Relaxed structures: Au

Films of Au with (0001) faces were cut to different thicknesses. Each has the bulk's composition, and bare surfaces. The in-plane lattice was held at the bulk's, and all atoms relaxed.

Au (R-3m), relaxed in optPBE-vdW (VASP):
{"group": "R-3m", "cell": {"a": 2.93, "c": 22.129}, "sites": [["Au", "3a", 0, 0, 0], ["Au", "6c", 0, 0, 0.2224]]}

Au (R-3m), relaxed in r2SCAN+SOC (our DFT code):
{"group": "R-3m", "cell": {"a": 2.882, "c": 21.747}, "sites": [["Au", "3a", 0, 0, 0], ["Au", "6c", 0, 0, 0.2224]]}

The (0001) surface of Au (R-3m), 4.8 Å film, relaxed in r2SCAN (our DFT code):
2
Lattice="2.8899 0 0 -1.4449 2.5027 0 0 0 15.3708" pbc="T T F"
Au 0 0 6.395
Au 0 1.668 8.976

The (0001) surface of Au (R-3m), 4.8 Å film, relaxed in PBEsol (our DFT code):
2
Lattice="2.8656 0 0 -1.4328 2.4817 0 0 0 15.3708" pbc="T T F"
Au 0 0 6.434
Au 0 1.654 8.937

The (0001) surface of Au (R-3m), 4.8 Å film, relaxed in optPBE-vdW (VASP):
2
Lattice="2.9301 0 0 -1.4651 2.5376 0 0 0 15.3708" pbc="T T F"
Au 0 0 6.374
Au 0 1.692 8.997

The (0001) surface of Au (R-3m), 4.8 Å film, relaxed in r2SCAN+SOC (our DFT code):
2
Lattice="2.882 0 0 -1.441 2.4958 0 0 0 15.3708" pbc="T T F"
Au 0 0 6.409
Au 0 1.664 8.961

The (0001) surface of Au (R-3m), 7.1 Å film, relaxed in r2SCAN (our DFT code):
3
Lattice="2.8899 0 0 -1.4449 2.5027 0 0 0 17.7415" pbc="T T F"
Au 0 0 6.449
Au 0 1.668 8.871
Au 1.445 0.834 11.293

The (0001) surface of Au (R-3m), 7.1 Å film, relaxed in PBEsol (our DFT code):
3
Lattice="2.8656 0 0 -1.4328 2.4817 0 0 0 17.7415" pbc="T T F"
Au 0 0 6.498
Au 0 1.654 8.871
Au 1.433 0.827 11.243

The (0001) surface of Au (R-3m), 7.1 Å film, relaxed in optPBE-vdW (VASP):
3
Lattice="2.9301 0 0 -1.4651 2.5376 0 0 0 17.7415" pbc="T T F"
Au 0 0 6.411
Au 0 1.692 8.871
Au 1.465 0.846 11.331

The (0001) surface of Au (R-3m), 7.1 Å film, relaxed in r2SCAN+SOC (our DFT code):
3
Lattice="2.882 0 0 -1.441 2.4958 0 0 0 17.7415" pbc="T T F"
Au 0 0 6.471
Au 0 1.664 8.871
Au 1.441 0.832 11.271

The (0001) surface of Au (R-3m), 14.3 Å film, relaxed in r2SCAN (our DFT code):
6
Lattice="2.8899 0 0 -1.4449 2.5027 0 0 0 24.8669" pbc="T T F"
Au 0 0 6.382
Au 0 1.668 8.818
Au 1.445 0.834 11.218
Au 0 1.668 13.649
Au 1.445 0.834 16.049
Au 0 0 18.485

The (0001) surface of Au (R-3m), 14.3 Å film, relaxed in PBEsol (our DFT code):
6
Lattice="2.8656 0 0 -1.4328 2.4817 0 0 0 24.8669" pbc="T T F"
Au 0 0 6.46
Au 0 1.654 8.86
Au 1.433 0.827 11.233
Au 0 1.654 13.634
Au 1.433 0.827 16.007
Au 0 0 18.407

The (0001) surface of Au (R-3m), 14.3 Å film, relaxed in optPBE-vdW (VASP):
6
Lattice="2.9301 0 0 -1.4651 2.5376 0 0 0 24.8669" pbc="T T F"
Au 0 0 6.295
Au 0 1.692 8.769
Au 1.465 0.846 11.203
Au 0 1.692 13.664
Au 1.465 0.846 16.097
Au 0 0 18.572

The (0001) surface of Au (R-3m), 14.3 Å film, relaxed in r2SCAN+SOC (our DFT code):
6
Lattice="2.882 0 0 -1.441 2.4958 0 0 0 24.8669" pbc="T T F"
Au 0 0 6.404
Au 0 1.664 8.83
Au 1.441 0.832 11.222
Au 0 1.664 13.645
Au 1.441 0.832 16.037
Au 0 0 18.462

The (0001) surface of Au (R-3m), 21.4 Å film, relaxed in r2SCAN (our DFT code):
9
Lattice="2.8899 0 0 -1.4449 2.5027 0 0 0 31.9922" pbc="T T F"
Au 0 0 6.318
Au 0 1.668 8.748
Au 1.445 0.834 11.15
Au 0 1.668 13.579
Au 1.445 0.834 15.996
Au 0 0 18.413
Au 1.445 0.834 20.842
Au 0 0 23.244
Au 0 1.668 25.674

The (0001) surface of Au (R-3m), 21.4 Å film, relaxed in PBEsol (our DFT code):
9
Lattice="2.8656 0 0 -1.4328 2.4817 0 0 0 31.9922" pbc="T T F"
Au 0 0 6.441
Au 0 1.654 8.833
Au 1.433 0.827 11.208
Au 0 1.654 13.609
Au 1.433 0.827 15.996
Au 0 0 18.383
Au 1.433 0.827 20.784
Au 0 0 23.159
Au 0 1.654 25.552

The (0001) surface of Au (R-3m), 21.4 Å film, relaxed in optPBE-vdW (VASP):
9
Lattice="2.9301 0 0 -1.4651 2.5376 0 0 0 31.9922" pbc="T T F"
Au 0 0 6.178
Au 0 1.692 8.648
Au 1.465 0.846 11.084
Au 0 1.692 13.546
Au 1.465 0.846 15.996
Au 0 0 18.447
Au 1.465 0.846 20.908
Au 0 0 23.345
Au 0 1.692 25.814

The (0001) surface of Au (R-3m), 21.4 Å film, relaxed in r2SCAN+SOC (our DFT code):
9
Lattice="2.882 0 0 -1.441 2.4958 0 0 0 31.9922" pbc="T T F"
Au 0 0 6.352
Au 0 1.664 8.771
Au 1.441 0.832 11.166
Au 0 1.664 13.588
Au 1.441 0.832 15.996
Au 0 0 18.404
Au 1.441 0.832 20.827
Au 0 0 23.221
Au 0 1.664 25.64
